Relaxed structures: PtPdSi

In PtPdSi, every Pd atom was replaced by Co, Ge or Rh. Each began in the structure of PtPdSi, and the atoms and the lattice relaxed within its symmetry.

PtPdSi (F-43m), relaxed in LDA (GPAW):
{"group": "F-43m", "cell": {"a": 5.631}, "sites": [["Pd", "4a", 0, 0, 0], ["Pt", "4b", 0, 0, 0.5], ["Si", "4c", 0.25, 0.25, 0.25]]}

PtPdSi (F-43m), relaxed in SCAN (VASP):
{"group": "F-43m", "cell": {"a": 5.639}, "sites": [["Pd", "4a", 0, 0, 0], ["Pt", "4b", 0, 0, 0.5], ["Si", "4c", 0.25, 0.25, 0.25]]}

PtPdSi (F-43m), relaxed in TM (VASP):
{"group": "F-43m", "cell": {"a": 5.667}, "sites": [["Pd", "4a", 0, 0, 0], ["Pt", "4b", 0, 0, 0.5], ["Si", "4c", 0.25, 0.25, 0.25]]}

PtPdSi (F-43m), relaxed in HSEsol (our DFT code):
{"group": "F-43m", "cell": {"a": 5.634}, "sites": [["Pd", "4a", 0, 0, 0], ["Pt", "4b", 0, 0, 0.5], ["Si", "4c", 0.25, 0.25, 0.25]]}

PtCoSi (F-43m), relaxed in SCAN (VASP):
{"group": "F-43m", "cell": {"a": 5.418}, "sites": [["Co", "4a", 0, 0, 0], ["Pt", "4b", 0, 0, 0.5], ["Si", "4c", 0.25, 0.25, 0.25]]}

PtCoSi (F-43m), relaxed in TM (VASP):
{"group": "F-43m", "cell": {"a": 5.448}, "sites": [["Co", "4a", 0, 0, 0], ["Pt", "4b", 0, 0, 0.5], ["Si", "4c", 0.25, 0.25, 0.25]]}

PtCoSi (F-43m), relaxed in HSEsol (our DFT code):
{"group": "F-43m", "cell": {"a": 5.404}, "sites": [["Co", "4a", 0, 0, 0], ["Pt", "4b", 0, 0, 0.5], ["Si", "4c", 0.25, 0.25, 0.25]]}

PtGeSi (F-43m), unstable to distortion according to a learned potential, relaxed in PBEsol (our DFT code):
{"group": "F-43m", "cell": {"a": 5.86}, "sites": [["Ge", "4a", 0, 0, 0], ["Pt", "4b", 0, 0, 0.5], ["Si", "4c", 0.25, 0.25, 0.25]]}

PtGeSi (F-43m), unstable to distortion according to a learned potential, relaxed in LDA (GPAW):
{"group": "F-43m", "cell": {"a": 5.827}, "sites": [["Ge", "4a", 0, 0, 0], ["Pt", "4b", 0, 0, 0.5], ["Si", "4c", 0.25, 0.25, 0.25]]}

PtGeSi (F-43m), unstable to distortion according to a learned potential, relaxed in SCAN (VASP):
{"group": "F-43m", "cell": {"a": 5.824}, "sites": [["Ge", "4a", 0, 0, 0], ["Pt", "4b", 0, 0, 0.5], ["Si", "4c", 0.25, 0.25, 0.25]]}

PtGeSi (F-43m), unstable to distortion according to a learned potential, relaxed in TM (VASP):
{"group": "F-43m", "cell": {"a": 5.83}, "sites": [["Ge", "4a", 0, 0, 0], ["Pt", "4b", 0, 0, 0.5], ["Si", "4c", 0.25, 0.25, 0.25]]}

PtGeSi (F-43m), unstable to distortion according to a learned potential, relaxed in HSE06 (our DFT code):
{"group": "F-43m", "cell": {"a": 5.876}, "sites": [["Ge", "4a", 0, 0, 0], ["Pt", "4b", 0, 0, 0.5], ["Si", "4c", 0.25, 0.25, 0.25]]}

PtGeSi (F-43m), unstable to distortion according to a learned potential, relaxed in HSEsol (our DFT code):
{"group": "F-43m", "cell": {"a": 5.831}, "sites": [["Ge", "4a", 0, 0, 0], ["Pt", "4b", 0, 0, 0.5], ["Si", "4c", 0.25, 0.25, 0.25]]}

PtRhSi (F-43m), relaxed in LDA (GPAW):
{"group": "F-43m", "cell": {"a": 5.575}, "sites": [["Pt", "4b", 0, 0, 0.5], ["Rh", "4a", 0, 0, 0], ["Si", "4c", 0.25, 0.25, 0.25]]}

PtRhSi (F-43m), relaxed in SCAN (VASP):
{"group": "F-43m", "cell": {"a": 5.573}, "sites": [["Pt", "4b", 0, 0, 0.5], ["Rh", "4a", 0, 0, 0], ["Si", "4c", 0.25, 0.25, 0.25]]}

PtRhSi (F-43m), relaxed in TM (VASP):
{"group": "F-43m", "cell": {"a": 5.607}, "sites": [["Pt", "4b", 0, 0, 0.5], ["Rh", "4a", 0, 0, 0], ["Si", "4c", 0.25, 0.25, 0.25]]}

PtRhSi (F-43m), relaxed in HSEsol (our DFT code):
{"group": "F-43m", "cell": {"a": 5.562}, "sites": [["Pt", "4b", 0, 0, 0.5], ["Rh", "4a", 0, 0, 0], ["Si", "4c", 0.25, 0.25, 0.25]]}

PtCoSi (F-43m), held on the lattice of PtPdSi, spin-polarized, relaxed in r2SCAN (our DFT code):
{"group": "F-43m", "cell": {"a": 5.689}, "sites": [["Co", "4a", 0, 0, 0], ["Pt", "4b", 0, 0, 0.5], ["Si", "4c", 0.25, 0.25, 0.25]]}

PtCoSi (F-43m), held on the lattice of PtPdSi, spin-polarized, relaxed in PBEsol (our DFT code):
{"group": "F-43m", "cell": {"a": 5.665}, "sites": [["Co", "4a", 0, 0, 0], ["Pt", "4b", 0, 0, 0.5], ["Si", "4c", 0.25, 0.25, 0.25]]}

PtCoSi (F-43m), held on the lattice of PtPdSi, spin-polarized, relaxed in LDA (GPAW):
{"group": "F-43m", "cell": {"a": 5.631}, "sites": [["Co", "4a", 0, 0, 0], ["Pt", "4b", 0, 0, 0.5], ["Si", "4c", 0.25, 0.25, 0.25]]}

PtCoSi (F-43m), held on the lattice of PtPdSi, spin-polarized, relaxed in SCAN (VASP):
{"group": "F-43m", "cell": {"a": 5.639}, "sites": [["Co", "4a", 0, 0, 0], ["Pt", "4b", 0, 0, 0.5], ["Si", "4c", 0.25, 0.25, 0.25]]}

PtCoSi (F-43m), held on the lattice of PtPdSi, spin-polarized, relaxed in TM (VASP):
{"group": "F-43m", "cell": {"a": 5.667}, "sites": [["Co", "4a", 0, 0, 0], ["Pt", "4b", 0, 0, 0.5], ["Si", "4c", 0.25, 0.25, 0.25]]}

PtCoSi (F-43m), held on the lattice of PtPdSi, spin-polarized, relaxed in HSE06 (our DFT code) (doubtful):
{"group": "F-43m", "cell": {"a": 5.675}, "sites": [["Co", "4a", 0, 0, 0], ["Pt", "4b", 0, 0, 0.5], ["Si", "4c", 0.25, 0.25, 0.25]]}

PtCoSi (F-43m), held on the lattice of PtPdSi, spin-polarized, relaxed in HSEsol (our DFT code) (doubtful):
{"group": "F-43m", "cell": {"a": 5.634}, "sites": [["Co", "4a", 0, 0, 0], ["Pt", "4b", 0, 0, 0.5], ["Si", "4c", 0.25, 0.25, 0.25]]}
